Crystal record: Na2AgIn3S6 (C2/m)

This crystal was derived from NaInS2 (R-3m) by replacing 33.3% of the Na by Ag in an ordered pattern.

The geometry is from PBEsol (420 eV cutoff) under symmetry constraints. Single-point runs followed with the hybrid B3LYP. Values from the machine-learned potential PET-OMat-S follow a separate relaxation.

Computing times, on virtual CPUs of a shared Intel Xeon (Granite Rapids) server
Method | k-points | One run
PBEsol | 4×4×4 | 70 s on 1 CPU
r2SCAN+D4 | 4×4×4 | 48 s on 1 CPU
B3LYP | 3×3×2 | 2.1 min on 2 CPUs
PET-OMat-S | n/a | under 1 s on 1 CPU
One run is the wall time to compute the 12-atom cell from scratch, at fixed geometry with those k-points, plus any analysis of its bands, orbitals and charges, which differs between methods.

The B3LYP k-mesh misses a band edge, which was reached by a step of 0.66 eV along the PBEsol bands. The formation energy's elemental references include the S8 molecule.

Property | Method and value
Band gap (eV) | PBEsol gives 0.80, B3LYP gives 2.16
Formation energy (eV/atom) | PBEsol gives −0.748, PET-OMat-S gives −0.706
Volume per atom (Å³) | PBEsol gives 20.10, PET-OMat-S gives 21.15
Bulk modulus (GPa) | PBEsol gives 60, PET-OMat-S gives 49
Harmonic-mean hole mass (m_e) | PBEsol gives 0.46

In PBEsol the gap is nearly direct in this ordered cell; the valence edge is mainly S p and Ag d; the conduction edge is mainly In s and S p. r2SCAN+D4 in a DFT program disagrees on the formation energy, giving −0.986 eV/atom.

At 0 K, PBEsol finds no imaginary vibration at the zone centre.

{"space_group": "C2/m (No. 12)", "abc_angstrom": [6.548, 11.328, 6.847], "angles": [90, 108.22, 90], "sites": [["Ag", "2d", 0, 0.5, 0.5], ["Na", "4h", 0, 0.1667, 0.5], ["S", "4i", 0.7321, 0, 0.2315], ["S", "8j", 0.2435, 0.1629, 0.2251], ["In", "2a", 0, 0, 0], ["In", "4g", 0, 0.3335, 0]]}